Relaxed structures: Mg4Sn3S7

Hydrostatic pressure was applied to Mg4Sn3S7. The atoms and the lattice relaxed at each pressure.

Mg4Sn3S7 (Imm2), unstable to distortion according to a learned potential, relaxed in HSE06:
{"group": "Imm2", "cell": {"a": 3.802, "b": 5.548, "c": 27.755}, "sites": [["Mg", "2a", 0, 0, 0.0012], ["Mg", "2a", 0, 0, 0.4366], ["Mg", "2a", 0, 0, 0.568], ["Mg", "2a", 0, 0, 0.7097], ["S", "2b", 0, 0.5, 0.004], ["S", "2b", 0, 0.5, 0.1369], ["S", "2b", 0, 0.5, 0.27], ["S", "2b", 0, 0.5, 0.4368], ["S", "2b", 0, 0.5, 0.5633], ["S", "2b", 0, 0.5, 0.713], ["S", "2b", 0, 0.5, 0.876], ["Sn", "2a", 0, 0, 0.1379], ["Sn", "2a", 0, 0, 0.2831], ["Sn", "2a", 0, 0, 0.8635]]}

Mg4Sn3S7 (Imm2), unstable to distortion according to a learned potential, relaxed in r2SCAN+D3(BJ)-ATM:
{"group": "Imm2", "cell": {"a": 3.788, "b": 5.523, "c": 27.644}, "sites": [["Mg", "2a", 0, 0, 0.001], ["Mg", "2a", 0, 0, 0.4367], ["Mg", "2a", 0, 0, 0.5681], ["Mg", "2a", 0, 0, 0.7094], ["S", "2b", 0, 0.5, 0.0039], ["S", "2b", 0, 0.5, 0.1372], ["S", "2b", 0, 0.5, 0.2704], ["S", "2b", 0, 0.5, 0.4367], ["S", "2b", 0, 0.5, 0.5634], ["S", "2b", 0, 0.5, 0.713], ["S", "2b", 0, 0.5, 0.8756], ["Sn", "2a", 0, 0, 0.1383], ["Sn", "2a", 0, 0, 0.2838], ["Sn", "2a", 0, 0, 0.8627]]}

Mg4Sn3S7 (Imm2), unstable to distortion according to a learned potential, relaxed in r2SCANh:
{"group": "Imm2", "cell": {"a": 3.796, "b": 5.538, "c": 27.903}, "sites": [["Mg", "2a", 0, 0, 0.0015], ["Mg", "2a", 0, 0, 0.4368], ["Mg", "2a", 0, 0, 0.568], ["Mg", "2a", 0, 0, 0.7095], ["S", "2b", 0, 0.5, 0.0043], ["S", "2b", 0, 0.5, 0.1366], ["S", "2b", 0, 0.5, 0.2691], ["S", "2b", 0, 0.5, 0.4371], ["S", "2b", 0, 0.5, 0.5634], ["S", "2b", 0, 0.5, 0.7127], ["S", "2b", 0, 0.5, 0.8769], ["Sn", "2a", 0, 0, 0.1376], ["Sn", "2a", 0, 0, 0.2822], ["Sn", "2a", 0, 0, 0.8644]]}

Mg4Sn3S7 (Imm2), at 0.5 GPa, relaxed in HSE06:
{"group": "Imm2", "cell": {"a": 3.794, "b": 5.534, "c": 27.657}, "sites": [["Mg", "2a", 0, 0, 0.001], ["Mg", "2a", 0, 0, 0.4366], ["Mg", "2a", 0, 0, 0.568], ["Mg", "2a", 0, 0, 0.7096], ["S", "2b", 0, 0.5, 0.0039], ["S", "2b", 0, 0.5, 0.1371], ["S", "2b", 0, 0.5, 0.2703], ["S", "2b", 0, 0.5, 0.4366], ["S", "2b", 0, 0.5, 0.5633], ["S", "2b", 0, 0.5, 0.7131], ["S", "2b", 0, 0.5, 0.8757], ["Sn", "2a", 0, 0, 0.138], ["Sn", "2a", 0, 0, 0.2836], ["Sn", "2a", 0, 0, 0.863]]}

Mg4Sn3S7 (Imm2), at 0.5 GPa, relaxed in PBEsol:
{"group": "Imm2", "cell": {"a": 3.787, "b": 5.505, "c": 27.236}, "sites": [["Mg", "2a", 0, 0, 0.0002], ["Mg", "2a", 0, 0, 0.4361], ["Mg", "2a", 0, 0, 0.5684], ["Mg", "2a", 0, 0, 0.7097], ["S", "2b", 0, 0.5, 0.0032], ["S", "2b", 0, 0.5, 0.1383], ["S", "2b", 0, 0.5, 0.2731], ["S", "2b", 0, 0.5, 0.4357], ["S", "2b", 0, 0.5, 0.5635], ["S", "2b", 0, 0.5, 0.7136], ["S", "2b", 0, 0.5, 0.8728], ["Sn", "2a", 0, 0, 0.1391], ["Sn", "2a", 0, 0, 0.286], ["Sn", "2a", 0, 0, 0.8603]]}

Mg4Sn3S7 (Imm2), at 0.5 GPa, relaxed in r2SCAN:
{"group": "Imm2", "cell": {"a": 3.797, "b": 5.536, "c": 27.722}, "sites": [["Mg", "2a", 0, 0, 0.0011], ["Mg", "2a", 0, 0, 0.4366], ["Mg", "2a", 0, 0, 0.5681], ["Mg", "2a", 0, 0, 0.7095], ["S", "2b", 0, 0.5, 0.0039], ["S", "2b", 0, 0.5, 0.1371], ["S", "2b", 0, 0.5, 0.2702], ["S", "2b", 0, 0.5, 0.4367], ["S", "2b", 0, 0.5, 0.5634], ["S", "2b", 0, 0.5, 0.7129], ["S", "2b", 0, 0.5, 0.8758], ["Sn", "2a", 0, 0, 0.1382], ["Sn", "2a", 0, 0, 0.2835], ["Sn", "2a", 0, 0, 0.863]]}

Mg4Sn3S7 (Imm2), at 0.5 GPa, relaxed in r2SCAN+D3(BJ)-ATM:
{"group": "Imm2", "cell": {"a": 3.78, "b": 5.51, "c": 27.558}, "sites": [["Mg", "2a", 0, 0, 0.0008], ["Mg", "2a", 0, 0, 0.4367], ["Mg", "2a", 0, 0, 0.5682], ["Mg", "2a", 0, 0, 0.7094], ["S", "2b", 0, 0.5, 0.0039], ["S", "2b", 0, 0.5, 0.1373], ["S", "2b", 0, 0.5, 0.2706], ["S", "2b", 0, 0.5, 0.4366], ["S", "2b", 0, 0.5, 0.5634], ["S", "2b", 0, 0.5, 0.7131], ["S", "2b", 0, 0.5, 0.8754], ["Sn", "2a", 0, 0, 0.1384], ["Sn", "2a", 0, 0, 0.2841], ["Sn", "2a", 0, 0, 0.8623]]}

Mg4Sn3S7 (Imm2), at 0.5 GPa, relaxed in r2SCANh:
{"group": "Imm2", "cell": {"a": 3.788, "b": 5.526, "c": 27.788}, "sites": [["Mg", "2a", 0, 0, 0.0013], ["Mg", "2a", 0, 0, 0.4368], ["Mg", "2a", 0, 0, 0.5681], ["Mg", "2a", 0, 0, 0.7095], ["S", "2b", 0, 0.5, 0.0042], ["S", "2b", 0, 0.5, 0.1368], ["S", "2b", 0, 0.5, 0.2695], ["S", "2b", 0, 0.5, 0.4369], ["S", "2b", 0, 0.5, 0.5634], ["S", "2b", 0, 0.5, 0.7128], ["S", "2b", 0, 0.5, 0.8765], ["Sn", "2a", 0, 0, 0.1378], ["Sn", "2a", 0, 0, 0.2827], ["Sn", "2a", 0, 0, 0.8638]]}

Mg4Sn3S7 (Imm2), at 1 GPa, relaxed in HSE06:
{"group": "Imm2", "cell": {"a": 3.785, "b": 5.521, "c": 27.57}, "sites": [["Mg", "2a", 0, 0, 0.0009], ["Mg", "2a", 0, 0, 0.4366], ["Mg", "2a", 0, 0, 0.5681], ["Mg", "2a", 0, 0, 0.7096], ["S", "2b", 0, 0.5, 0.0039], ["S", "2b", 0, 0.5, 0.1372], ["S", "2b", 0, 0.5, 0.2705], ["S", "2b", 0, 0.5, 0.4365], ["S", "2b", 0, 0.5, 0.5632], ["S", "2b", 0, 0.5, 0.7132], ["S", "2b", 0, 0.5, 0.8755], ["Sn", "2a", 0, 0, 0.1382], ["Sn", "2a", 0, 0, 0.284], ["Sn", "2a", 0, 0, 0.8626]]}

Mg4Sn3S7 (Imm2), at 1 GPa, relaxed in PBEsol:
{"group": "Imm2", "cell": {"a": 3.778, "b": 5.491, "c": 27.173}, "sites": [["Mg", "2a", 0, 0, 0.0001], ["Mg", "2a", 0, 0, 0.4362], ["Mg", "2a", 0, 0, 0.5684], ["Mg", "2a", 0, 0, 0.7096], ["S", "2b", 0, 0.5, 0.0032], ["S", "2b", 0, 0.5, 0.1383], ["S", "2b", 0, 0.5, 0.2731], ["S", "2b", 0, 0.5, 0.4356], ["S", "2b", 0, 0.5, 0.5635], ["S", "2b", 0, 0.5, 0.7136], ["S", "2b", 0, 0.5, 0.8728], ["Sn", "2a", 0, 0, 0.1392], ["Sn", "2a", 0, 0, 0.2862], ["Sn", "2a", 0, 0, 0.8601]]}

Mg4Sn3S7 (Imm2), at 1 GPa, relaxed in r2SCAN:
{"group": "Imm2", "cell": {"a": 3.788, "b": 5.523, "c": 27.632}, "sites": [["Mg", "2a", 0, 0, 0.0009], ["Mg", "2a", 0, 0, 0.4367], ["Mg", "2a", 0, 0, 0.5681], ["Mg", "2a", 0, 0, 0.7095], ["S", "2b", 0, 0.5, 0.0039], ["S", "2b", 0, 0.5, 0.1372], ["S", "2b", 0, 0.5, 0.2704], ["S", "2b", 0, 0.5, 0.4366], ["S", "2b", 0, 0.5, 0.5634], ["S", "2b", 0, 0.5, 0.713], ["S", "2b", 0, 0.5, 0.8755], ["Sn", "2a", 0, 0, 0.1383], ["Sn", "2a", 0, 0, 0.2839], ["Sn", "2a", 0, 0, 0.8626]]}

Mg4Sn3S7 (Imm2), at 1 GPa, relaxed in r2SCAN+D3(BJ)-ATM:
{"group": "Imm2", "cell": {"a": 3.771, "b": 5.497, "c": 27.479}, "sites": [["Mg", "2a", 0, 0, 0.0007], ["Mg", "2a", 0, 0, 0.4368], ["Mg", "2a", 0, 0, 0.5682], ["Mg", "2a", 0, 0, 0.7093], ["S", "2b", 0, 0.5, 0.0038], ["S", "2b", 0, 0.5, 0.1374], ["S", "2b", 0, 0.5, 0.2708], ["S", "2b", 0, 0.5, 0.4365], ["S", "2b", 0, 0.5, 0.5634], ["S", "2b", 0, 0.5, 0.7131], ["S", "2b", 0, 0.5, 0.8752], ["Sn", "2a", 0, 0, 0.1385], ["Sn", "2a", 0, 0, 0.2844], ["Sn", "2a", 0, 0, 0.862]]}

Mg4Sn3S7 (Imm2), at 1 GPa, relaxed in r2SCANh:
{"group": "Imm2", "cell": {"a": 3.78, "b": 5.513, "c": 27.688}, "sites": [["Mg", "2a", 0, 0, 0.0011], ["Mg", "2a", 0, 0, 0.4368], ["Mg", "2a", 0, 0, 0.5681], ["Mg", "2a", 0, 0, 0.7094], ["S", "2b", 0, 0.5, 0.0041], ["S", "2b", 0, 0.5, 0.137], ["S", "2b", 0, 0.5, 0.2698], ["S", "2b", 0, 0.5, 0.4368], ["S", "2b", 0, 0.5, 0.5634], ["S", "2b", 0, 0.5, 0.7129], ["S", "2b", 0, 0.5, 0.8762], ["Sn", "2a", 0, 0, 0.1379], ["Sn", "2a", 0, 0, 0.2832], ["Sn", "2a", 0, 0, 0.8633]]}

Mg4Sn3S7 (Imm2), at 1.5 GPa, relaxed in HSE06:
{"group": "Imm2", "cell": {"a": 3.777, "b": 5.508, "c": 27.49}, "sites": [["Mg", "2a", 0, 0, 0.0008], ["Mg", "2a", 0, 0, 0.4367], ["Mg", "2a", 0, 0, 0.5681], ["Mg", "2a", 0, 0, 0.7095], ["S", "2b", 0, 0.5, 0.0038], ["S", "2b", 0, 0.5, 0.1373], ["S", "2b", 0, 0.5, 0.2707], ["S", "2b", 0, 0.5, 0.4364], ["S", "2b", 0, 0.5, 0.5632], ["S", "2b", 0, 0.5, 0.7133], ["S", "2b", 0, 0.5, 0.8753], ["Sn", "2a", 0, 0, 0.1382], ["Sn", "2a", 0, 0, 0.2843], ["Sn", "2a", 0, 0, 0.8623]]}

Mg4Sn3S7 (Imm2), at 1.5 GPa, relaxed in PBEsol:
{"group": "Imm2", "cell": {"a": 3.769, "b": 5.478, "c": 27.112}, "sites": [["Mg", "2a", 0, 0, 0.0001], ["Mg", "2a", 0, 0, 0.4363], ["Mg", "2a", 0, 0, 0.5685], ["Mg", "2a", 0, 0, 0.7095], ["S", "2b", 0, 0.5, 0.0032], ["S", "2b", 0, 0.5, 0.1383], ["S", "2b", 0, 0.5, 0.2731], ["S", "2b", 0, 0.5, 0.4356], ["S", "2b", 0, 0.5, 0.5635], ["S", "2b", 0, 0.5, 0.7136], ["S", "2b", 0, 0.5, 0.8728], ["Sn", "2a", 0, 0, 0.1392], ["Sn", "2a", 0, 0, 0.2864], ["Sn", "2a", 0, 0, 0.8599]]}

Mg4Sn3S7 (Imm2), at 1.5 GPa, relaxed in r2SCAN:
{"group": "Imm2", "cell": {"a": 3.78, "b": 5.51, "c": 27.55}, "sites": [["Mg", "2a", 0, 0, 0.0008], ["Mg", "2a", 0, 0, 0.4367], ["Mg", "2a", 0, 0, 0.5682], ["Mg", "2a", 0, 0, 0.7094], ["S", "2b", 0, 0.5, 0.0038], ["S", "2b", 0, 0.5, 0.1373], ["S", "2b", 0, 0.5, 0.2706], ["S", "2b", 0, 0.5, 0.4365], ["S", "2b", 0, 0.5, 0.5634], ["S", "2b", 0, 0.5, 0.7131], ["S", "2b", 0, 0.5, 0.8753], ["Sn", "2a", 0, 0, 0.1384], ["Sn", "2a", 0, 0, 0.2842], ["Sn", "2a", 0, 0, 0.8622]]}

Mg4Sn3S7 (Imm2), at 1.5 GPa, relaxed in r2SCAN+D3(BJ)-ATM:
{"group": "Imm2", "cell": {"a": 3.763, "b": 5.485, "c": 27.405}, "sites": [["Mg", "2a", 0, 0, 0.0006], ["Mg", "2a", 0, 0, 0.4368], ["Mg", "2a", 0, 0, 0.5682], ["Mg", "2a", 0, 0, 0.7092], ["S", "2b", 0, 0.5, 0.0038], ["S", "2b", 0, 0.5, 0.1374], ["S", "2b", 0, 0.5, 0.2709], ["S", "2b", 0, 0.5, 0.4364], ["S", "2b", 0, 0.5, 0.5634], ["S", "2b", 0, 0.5, 0.7132], ["S", "2b", 0, 0.5, 0.8751], ["Sn", "2a", 0, 0, 0.1385], ["Sn", "2a", 0, 0, 0.2847], ["Sn", "2a", 0, 0, 0.8617]]}

Mg4Sn3S7 (Imm2), at 1.5 GPa, relaxed in r2SCANh:
{"group": "Imm2", "cell": {"a": 3.771, "b": 5.501, "c": 27.599}, "sites": [["Mg", "2a", 0, 0, 0.0009], ["Mg", "2a", 0, 0, 0.4368], ["Mg", "2a", 0, 0, 0.5681], ["Mg", "2a", 0, 0, 0.7094], ["S", "2b", 0, 0.5, 0.004], ["S", "2b", 0, 0.5, 0.1371], ["S", "2b", 0, 0.5, 0.2701], ["S", "2b", 0, 0.5, 0.4367], ["S", "2b", 0, 0.5, 0.5634], ["S", "2b", 0, 0.5, 0.713], ["S", "2b", 0, 0.5, 0.8759], ["Sn", "2a", 0, 0, 0.1381], ["Sn", "2a", 0, 0, 0.2836], ["Sn", "2a", 0, 0, 0.8629]]}

Mg4Sn3S7 (Imm2), at 2 GPa, relaxed in HSE06:
{"group": "Imm2", "cell": {"a": 3.768, "b": 5.495, "c": 27.418}, "sites": [["Mg", "2a", 0, 0, 0.0006], ["Mg", "2a", 0, 0, 0.4367], ["Mg", "2a", 0, 0, 0.5681], ["Mg", "2a", 0, 0, 0.7094], ["S", "2b", 0, 0.5, 0.0038], ["S", "2b", 0, 0.5, 0.1374], ["S", "2b", 0, 0.5, 0.2709], ["S", "2b", 0, 0.5, 0.4364], ["S", "2b", 0, 0.5, 0.5632], ["S", "2b", 0, 0.5, 0.7133], ["S", "2b", 0, 0.5, 0.8752], ["Sn", "2a", 0, 0, 0.1383], ["Sn", "2a", 0, 0, 0.2846], ["Sn", "2a", 0, 0, 0.862]]}

Mg4Sn3S7 (Imm2), at 2 GPa, relaxed in PBEsol:
{"group": "Imm2", "cell": {"a": 3.761, "b": 5.464, "c": 27.06}, "sites": [["Mg", "2a", 0, 0, 0], ["Mg", "2a", 0, 0, 0.4363], ["Mg", "2a", 0, 0, 0.5685], ["Mg", "2a", 0, 0, 0.7094], ["S", "2b", 0, 0.5, 0.0032], ["S", "2b", 0, 0.5, 0.1383], ["S", "2b", 0, 0.5, 0.273], ["S", "2b", 0, 0.5, 0.4356], ["S", "2b", 0, 0.5, 0.5635], ["S", "2b", 0, 0.5, 0.7136], ["S", "2b", 0, 0.5, 0.8729], ["Sn", "2a", 0, 0, 0.1393], ["Sn", "2a", 0, 0, 0.2865], ["Sn", "2a", 0, 0, 0.8598]]}

Mg4Sn3S7 (Imm2), at 2 GPa, relaxed in r2SCAN:
{"group": "Imm2", "cell": {"a": 3.772, "b": 5.498, "c": 27.475}, "sites": [["Mg", "2a", 0, 0, 0.0007], ["Mg", "2a", 0, 0, 0.4367], ["Mg", "2a", 0, 0, 0.5682], ["Mg", "2a", 0, 0, 0.7093], ["S", "2b", 0, 0.5, 0.0038], ["S", "2b", 0, 0.5, 0.1374], ["S", "2b", 0, 0.5, 0.2708], ["S", "2b", 0, 0.5, 0.4364], ["S", "2b", 0, 0.5, 0.5634], ["S", "2b", 0, 0.5, 0.7132], ["S", "2b", 0, 0.5, 0.8752], ["Sn", "2a", 0, 0, 0.1385], ["Sn", "2a", 0, 0, 0.2845], ["Sn", "2a", 0, 0, 0.8619]]}

Mg4Sn3S7 (Imm2), at 2 GPa, relaxed in r2SCAN+D3(BJ)-ATM:
{"group": "Imm2", "cell": {"a": 3.755, "b": 5.473, "c": 27.336}, "sites": [["Mg", "2a", 0, 0, 0.0005], ["Mg", "2a", 0, 0, 0.4369], ["Mg", "2a", 0, 0, 0.5683], ["Mg", "2a", 0, 0, 0.7091], ["S", "2b", 0, 0.5, 0.0038], ["S", "2b", 0, 0.5, 0.1375], ["S", "2b", 0, 0.5, 0.271], ["S", "2b", 0, 0.5, 0.4363], ["S", "2b", 0, 0.5, 0.5634], ["S", "2b", 0, 0.5, 0.7132], ["S", "2b", 0, 0.5, 0.875], ["Sn", "2a", 0, 0, 0.1386], ["Sn", "2a", 0, 0, 0.285], ["Sn", "2a", 0, 0, 0.8614]]}

Mg4Sn3S7 (Imm2), at 2 GPa, relaxed in r2SCANh:
{"group": "Imm2", "cell": {"a": 3.764, "b": 5.489, "c": 27.517}, "sites": [["Mg", "2a", 0, 0, 0.0008], ["Mg", "2a", 0, 0, 0.4368], ["Mg", "2a", 0, 0, 0.5682], ["Mg", "2a", 0, 0, 0.7093], ["S", "2b", 0, 0.5, 0.004], ["S", "2b", 0, 0.5, 0.1372], ["S", "2b", 0, 0.5, 0.2703], ["S", "2b", 0, 0.5, 0.4366], ["S", "2b", 0, 0.5, 0.5634], ["S", "2b", 0, 0.5, 0.7131], ["S", "2b", 0, 0.5, 0.8757], ["Sn", "2a", 0, 0, 0.1382], ["Sn", "2a", 0, 0, 0.2839], ["Sn", "2a", 0, 0, 0.8625]]}
